Relaxed structures: MoGeSi

A uniaxial stress strained MoGeSi along [001]. Positive strain is tensile. Indices refer to the conventional cell of the ordered crystal (Cmmm). On the tetragonal axes of the simpler crystal in which Si and Ge aren't told apart, [001] is of the type <110>. The atoms and the rest of the lattice relaxed, so that the only stress is the imposed one.

MoGeSi (Cmmm), -2.4% uniaxial strain along [001], relaxed in PBE (GPAW):
{"group": "Cmmm", "cell": {"a": 4.651, "b": 8.116, "c": 4.525}, "sites": [["Ge", "4j", 0, 0.1658, 0.5], ["Mo", "2a", 0, 0, 0], ["Mo", "2c", 0, 0.5, 0.5], ["Si", "4i", 0, 0.3396, 0]]}

MoGeSi (Cmmm), -1.2% uniaxial strain along [001], relaxed in PBE (GPAW):
{"group": "Cmmm", "cell": {"a": 4.645, "b": 8.094, "c": 4.58}, "sites": [["Ge", "4j", 0, 0.1657, 0.5], ["Mo", "2a", 0, 0, 0], ["Mo", "2c", 0, 0.5, 0.5], ["Si", "4i", 0, 0.3395, 0]]}

MoGeSi (Cmmm), +1.2% uniaxial strain along [001], relaxed in PBE (GPAW):
{"group": "Cmmm", "cell": {"a": 4.635, "b": 8.058, "c": 4.692}, "sites": [["Ge", "4j", 0, 0.1654, 0.5], ["Mo", "2a", 0, 0, 0], ["Mo", "2c", 0, 0.5, 0.5], ["Si", "4i", 0, 0.3394, 0]]}

MoGeSi (Cmmm), +2.4% uniaxial strain along [001], relaxed in PBE (GPAW):
{"group": "Cmmm", "cell": {"a": 4.63, "b": 8.043, "c": 4.747}, "sites": [["Ge", "4j", 0, 0.1654, 0.5], ["Mo", "2a", 0, 0, 0], ["Mo", "2c", 0, 0.5, 0.5], ["Si", "4i", 0, 0.3393, 0]]}

MoGeSi (Cmmm), +2.4% uniaxial strain along [001], other dimensions held, relaxed in PBE (GPAW):
{"group": "Cmmm", "cell": {"a": 4.64, "b": 8.075, "c": 4.747}, "sites": [["Ge", "4j", 0, 0.1653, 0.5], ["Mo", "2a", 0, 0, 0], ["Mo", "2c", 0, 0.5, 0.5], ["Si", "4i", 0, 0.3396, 0]]}
